Hexagonal TiMo3Ru4 from first principles

TiMo3Ru4 was derived from WMo3Ru4 (P-6m2; itself made from MoRu by substitution) by replacing W by Ti.

How was it computed?
We optimised the atoms and lattice with plane-wave PBEsol in our DFT code, keeping the symmetry. For comparison we relaxed it with the hybrid HSE06 (our DFT code) and the machine-learned potential MACE-MPA-0.

Computing times, on virtual CPUs of a shared AMD EPYC server
Method | k-points | One run
PBEsol (our DFT code) | 15×15×2 | 45 s on 1 CPU
r2SCAN (VASP) | 15×15×2 | not given
OFR2 (VASP) | 15×15×2 | not given
HISS (our DFT code) | 12×12×2 | 55 s on 6 CPUs
HSE06 (our DFT code) | 12×12×2 | 49 s on 6 CPUs
MACE-MPA-0 | n/a | under 1 s on 1 CPU
One run is the wall time to compute the 8-atom cell from scratch, at fixed geometry with those k-points, plus any analysis of its bands, orbitals and charges, which differs between methods.

A machine-learned potential finds that this structure, once disturbed, distorts and gains at least 22 meV per atom. HSE06 tends to make a metal's bands too wide and its moments too large, so a GGA is often nearer to measurement. The density of states is a broadened average over interpolated bands, and can be 20% or more from the value at the Fermi level itself.

Where are the atoms?
{"space_group": "P-6m2 (No. 187)", "abc_angstrom": [2.758, 2.758, 17.407], "angles": [90, 90, 120], "sites": [["Mo", "2i", 0.6667, 0.3333, 0.2479], ["Mo", "1f", 0.6667, 0.3333, 0.5], ["Ru", "2h", 0.3333, 0.6667, 0.125], ["Ru", "2h", 0.3333, 0.6667, 0.3741], ["Ti", "1e", 0.6667, 0.3333, 0]]}

What does the calculation predict?
Property | Method and value
Formation energy (eV/atom) | PBEsol gives 0.015, HSE06 gives 0.039, MACE-MPA-0 gives 0.009
Volume per atom (Å³) | PBEsol gives 14.33, HSE06 gives 14.31, MACE-MPA-0 gives 14.72
Bulk modulus (GPa) | MACE-MPA-0 gives 228
Density of states at E_F (states/eV per atom) | PBEsol gives 1.10, HSE06 gives 0.75

It has no band gap in PBEsol, and the states at the Fermi level are mainly Ru d and Mo d. It has none in HISS or HSE06 either.

What is known of its stability?
At 0 K, PBEsol finds it unstable, with imaginary vibration at the zone centre (down to 86i cm⁻¹).